Relaxed structures: Cd2ZnTe3

Films of Cd2ZnTe3 with (100) faces were cut to different thicknesses. Each has the bulk's composition, and bare surfaces. Indices refer to the conventional cell of the ordered crystal (I-4m2). On the cubic axes of the simpler crystal in which Zn and Cd aren't told apart, (100) is of the type {110}. The in-plane lattice was held at the bulk's, and all atoms relaxed.

The (100) surface of Cd2ZnTe3 (I-4m2), 6.8 Å film, relaxed in PBE (GPAW):
18
Lattice="4.5521 0 0 0 19.4499 0 0 0 17.5655" pbc="T T F"
Te 0 4.889 6.27
Te 0 11.14 6.313
Te 0 17.992 6.403
Cd 2.276 3.457 6.969
Zn 2.276 9.969 7.012
Cd 2.276 16.52 7.008
Te 2.276 1.307 8.783
Cd 0 6.244 8.783
Te 2.276 8.022 8.783
Cd 0 12.572 8.783
Te 2.276 14.34 8.783
Zn 0 19.215 8.783
Cd 2.276 3.457 10.596
Zn 2.276 9.969 10.553
Cd 2.276 16.52 10.557
Te 0 17.992 11.163
Te 0 4.889 11.295
Te 0 11.14 11.252
